Relaxed structures: InGa7Se7S

Shear strain was applied to InGa7Se7S between [1-100] and [0001]. The strain is the decrease of the right angle between them, in hundredths of a radian. Indices refer to the conventional cell of the ordered crystal (P3m1). Only the atoms relaxed in the strained cells.

InGa7Se7S (P3m1), relaxed in r2SCAN+D3(BJ) (VASP):
{"group": "P3m1", "cell": {"a": 3.761, "c": 32.279}, "sites": [["Ga", "1a", 0, 0, 0.3394], ["Ga", "1a", 0, 0, 0.4148], ["Ga", "1a", 0, 0, 0.9171], ["Ga", "1c", "2/3", "1/3", 0.0904], ["Ga", "1c", "2/3", "1/3", 0.1657], ["Ga", "1c", "2/3", "1/3", 0.5811], ["Ga", "1c", "2/3", "1/3", 0.6565], ["In", "1a", 0, 0, 0.8364], ["S", "1a", 0, 0, 0.5505], ["Se", "1a", 0, 0, 0.0547], ["Se", "1a", 0, 0, 0.2013], ["Se", "1a", 0, 0, 0.6922], ["Se", "1c", "2/3", "1/3", 0.3036], ["Se", "1c", "2/3", "1/3", 0.4504], ["Se", "1c", "2/3", "1/3", 0.7927], ["Se", "1c", "2/3", "1/3", 0.953]]}

InGa7Se7S (P3m1), relaxed in PBE+D3(BJ) (VASP):
{"group": "P3m1", "cell": {"a": 3.777, "c": 31.991}, "sites": [["Ga", "1a", 0, 0, 0.3387], ["Ga", "1a", 0, 0, 0.4151], ["Ga", "1a", 0, 0, 0.9177], ["Ga", "1c", "2/3", "1/3", 0.0899], ["Ga", "1c", "2/3", "1/3", 0.1663], ["Ga", "1c", "2/3", "1/3", 0.5805], ["Ga", "1c", "2/3", "1/3", 0.6571], ["In", "1a", 0, 0, 0.8359], ["S", "1a", 0, 0, 0.5492], ["Se", "1a", 0, 0, 0.0531], ["Se", "1a", 0, 0, 0.203], ["Se", "1a", 0, 0, 0.6938], ["Se", "1c", "2/3", "1/3", 0.3018], ["Se", "1c", "2/3", "1/3", 0.4518], ["Se", "1c", "2/3", "1/3", 0.7912], ["Se", "1c", "2/3", "1/3", 0.9547]]}

InGa7Se7S (P3m1), +0.75% shear strain between [1-100] and [0001], relaxed in r2SCAN+D3(BJ) (VASP):
{"group": "Cm", "cell": {"a": 6.515, "b": 3.761, "c": 32.282, "beta": 90.43}, "sites": [["Ga", "2a", 0.0001, 0, 0.9172], ["Ga", "2a", 0.0002, 0, 0.4149], ["Ga", "2a", 0.3325, 0, 0.5809], ["Ga", "2a", 0.3335, 0, 0.0906], ["Ga", "2a", 0.3346, 0, 0.6563], ["Ga", "2a", 0.3361, 0, 0.1658], ["Ga", "2a", 0.4983, 0.5, 0.3395], ["In", "2a", 0.4982, 0.5, 0.8364], ["S", "2a", 0.498, 0.5, 0.5504], ["Se", "2a", 0.0025, 0, 0.6919], ["Se", "2a", 0.0039, 0, 0.2014], ["Se", "2a", 0.3299, 0, 0.7928], ["Se", "2a", 0.3304, 0, 0.3037], ["Se", "2a", 0.3347, 0, 0.953], ["Se", "2a", 0.3348, 0, 0.4505], ["Se", "2a", 0.4989, 0.5, 0.0548]]}

InGa7Se7S (P3m1), +0.75% shear strain between [1-100] and [0001], relaxed in PBE+D3(BJ) (VASP):
{"group": "Cm", "cell": {"a": 6.542, "b": 3.777, "c": 31.99, "beta": 90.43}, "sites": [["Ga", "2a", 0.0008, 0, 0.4151], ["Ga", "2a", 0.001, 0, 0.9177], ["Ga", "2a", 0.3325, 0, 0.5805], ["Ga", "2a", 0.3325, 0, 0.0899], ["Ga", "2a", 0.334, 0, 0.1663], ["Ga", "2a", 0.3342, 0, 0.6571], ["Ga", "2a", 0.499, 0.5, 0.3387], ["In", "2a", 0.4995, 0.5, 0.8359], ["S", "2a", 0.498, 0.5, 0.5492], ["Se", "2a", 0.002, 0, 0.2031], ["Se", "2a", 0.0022, 0, 0.6938], ["Se", "2a", 0.331, 0, 0.3018], ["Se", "2a", 0.3312, 0, 0.7912], ["Se", "2a", 0.3354, 0, 0.4518], ["Se", "2a", 0.3356, 0, 0.9547], ["Se", "2a", 0.4979, 0.5, 0.0531]]}

InGa7Se7S (P3m1), +1.5% shear strain between [1-100] and [0001], relaxed in r2SCAN+D3(BJ) (VASP):
{"group": "Cm", "cell": {"a": 6.515, "b": 3.761, "c": 32.283, "beta": 90.86}, "sites": [["Ga", "2a", 0.0006, 0, 0.9172], ["Ga", "2a", 0.0009, 0, 0.4148], ["Ga", "2a", 0.3317, 0, 0.5809], ["Ga", "2a", 0.3334, 0, 0.0905], ["Ga", "2a", 0.3355, 0, 0.6564], ["Ga", "2a", 0.3375, 0, 0.1658], ["Ga", "2a", 0.4973, 0.5, 0.3394], ["In", "2a", 0.4966, 0.5, 0.8365], ["S", "2a", 0.496, 0.5, 0.5504], ["Se", "2a", 0.0046, 0, 0.692], ["Se", "2a", 0.0066, 0, 0.2014], ["Se", "2a", 0.3268, 0, 0.7928], ["Se", "2a", 0.3282, 0, 0.3036], ["Se", "2a", 0.3365, 0, 0.9531], ["Se", "2a", 0.3369, 0, 0.4504], ["Se", "2a", 0.4975, 0.5, 0.0547]]}

InGa7Se7S (P3m1), +1.5% shear strain between [1-100] and [0001], relaxed in PBE+D3(BJ) (VASP):
{"group": "Cm", "cell": {"a": 6.542, "b": 3.777, "c": 31.991, "beta": 90.86}, "sites": [["Ga", "2a", 0.0022, 0, 0.4151], ["Ga", "2a", 0.0025, 0, 0.9177], ["Ga", "2a", 0.3309, 0, 0.09], ["Ga", "2a", 0.3311, 0, 0.5805], ["Ga", "2a", 0.3349, 0, 0.1663], ["Ga", "2a", 0.335, 0, 0.6571], ["Ga", "2a", 0.498, 0.5, 0.3387], ["In", "2a", 0.4989, 0.5, 0.8359], ["S", "2a", 0.4955, 0.5, 0.5492], ["Se", "2a", 0.0041, 0, 0.2031], ["Se", "2a", 0.0042, 0, 0.6938], ["Se", "2a", 0.3288, 0, 0.3018], ["Se", "2a", 0.329, 0, 0.7912], ["Se", "2a", 0.3381, 0, 0.4518], ["Se", "2a", 0.3385, 0, 0.9547], ["Se", "2a", 0.4949, 0.5, 0.0531]]}

InGa7Se7S (P3m1), +2.25% shear strain between [1-100] and [0001], relaxed in r2SCAN+D3(BJ) (VASP):
{"group": "Cm", "cell": {"a": 6.515, "b": 3.761, "c": 32.284, "beta": 91.29}, "sites": [["Ga", "2a", 0.001, 0, 0.415], ["Ga", "2a", 0.0016, 0, 0.9172], ["Ga", "2a", 0.3313, 0, 0.5808], ["Ga", "2a", 0.3317, 0, 0.0905], ["Ga", "2a", 0.3381, 0, 0.1657], ["Ga", "2a", 0.3381, 0, 0.6562], ["Ga", "2a", 0.4951, 0.5, 0.3396], ["In", "2a", 0.4965, 0.5, 0.8364], ["S", "2a", 0.4946, 0.5, 0.5503], ["Se", "2a", 0.0085, 0, 0.2014], ["Se", "2a", 0.0085, 0, 0.6919], ["Se", "2a", 0.3247, 0, 0.3039], ["Se", "2a", 0.3252, 0, 0.7928], ["Se", "2a", 0.3382, 0, 0.4506], ["Se", "2a", 0.339, 0, 0.9531], ["Se", "2a", 0.4945, 0.5, 0.0547]]}

InGa7Se7S (P3m1), +2.25% shear strain between [1-100] and [0001], relaxed in PBE+D3(BJ) (VASP):
{"group": "Cm", "cell": {"a": 6.543, "b": 3.777, "c": 31.992, "beta": 91.29}, "sites": [["Ga", "2a", 0.0036, 0, 0.4151], ["Ga", "2a", 0.004, 0, 0.9177], ["Ga", "2a", 0.3295, 0, 0.09], ["Ga", "2a", 0.3296, 0, 0.5805], ["Ga", "2a", 0.3353, 0, 0.1664], ["Ga", "2a", 0.3353, 0, 0.6571], ["Ga", "2a", 0.4976, 0.5, 0.3387], ["In", "2a", 0.4986, 0.5, 0.8359], ["S", "2a", 0.4928, 0.5, 0.5492], ["Se", "2a", 0.0058, 0, 0.2031], ["Se", "2a", 0.0058, 0, 0.6938], ["Se", "2a", 0.3271, 0, 0.3018], ["Se", "2a", 0.3272, 0, 0.7912], ["Se", "2a", 0.3409, 0, 0.4518], ["Se", "2a", 0.3413, 0, 0.9546], ["Se", "2a", 0.4922, 0.5, 0.0531]]}
